HfNbMo2C2 (P3m1)

This crystal was derived from TaNbMo2C2 (P3m1; itself made from Nb2C by substitution) by replacing Ta by Hf.

PBEsol: plane-wave DFT (VASP), gave the structure
PET-OMat-S: machine-learned potential, relaxed for itself

Computing times, on virtual CPUs of a shared server
Method | k-points | One run
PBEsol (VASP) | 13×13×4 | 89 s on 1 CPU
r2SCAN (VASP) | 13×13×4 | 3.5 min on 2 CPUs
PET-OMat-S | n/a | under 1 s on 1 CPU
One run is the wall time to compute the 6-atom cell from scratch, at fixed geometry with those k-points, plus any analysis of its bands, orbitals and charges, which differs between methods.

The formation energy's elemental references include diamond-cubic C. The plasma energy is the unscreened one, from the bands' slopes on the Fermi surface, which was sampled on a fine grid of its own, and not on the k-mesh. It is not the plasmon's energy, which is shifted by transitions between bands. Among metals that have been measured, Drude fits to optical data mostly come within 10% of such values for simple and noble metals. They are up to about 40% lower for transition metals and their compounds, and lower still for strongly correlated ones. The mean over directions is a root mean square. Spin-orbit coupling can matter with Hf: in tests on metals with 5d elements, it lowered the plasma energy by 5% typically and 17% at most. The product ρλ of resistivity and mean free path follows from the Fermi surface alone, which was sampled on a fine grid of its own, and not on the k-mesh. It assumes one mean free path λ for all electrons, and gives neither ρ nor λ by itself. The smaller it is, the less resistivity a thin film's or wire's surfaces add. As a guide to real films it is rough: among metals that have been measured, fits to resistivity against thickness match it for some, and are larger for most, at times tenfold. The mean over directions is a harmonic one, and can be far from the value in any one direction: here the values in the basal plane and along c differ by a factor of up to 1.7. Spin-orbit coupling can matter with Hf: in tests on W and Pt, it raised ρλ by 10 to 25%.

data_HfNbMo2C2
_symmetry_space_group_name_H-M 'P3m1'
_symmetry_Int_Tables_number 156
_cell_length_a 3.095
_cell_length_b 3.095
_cell_length_c 9.688
_cell_angle_alpha 90
_cell_angle_beta 90
_cell_angle_gamma 120
loop_
_atom_site_label
_atom_site_fract_x
_atom_site_fract_y
_atom_site_fract_z
C1 0.3333 0.6667 0.0097
C2 0.3333 0.6667 0.5002
Nb1 0 0 0.3727
Mo1 0.6667 0.3333 0.1289
Mo2 0.6667 0.3333 0.6162
Hf1 0 0 0.8722

Method | Formation energy (eV/atom) | Volume per atom (Å³) | Drude plasma energy (mean over directions), in eV | Resistivity times mean free path, ρλ (mean over directions), in 10⁻¹⁶ Ω m²
PBEsol | −0.440 | 13.40 | 3.23 | 19.7
PET-OMat-S | −0.392 | 13.79 | n/a | n/a

It has no band gap in PBEsol, and the states at the Fermi level are mainly Mo d.

At 0 K, PET-OMat-S finds no imaginary vibration in a supercell of 24 atoms.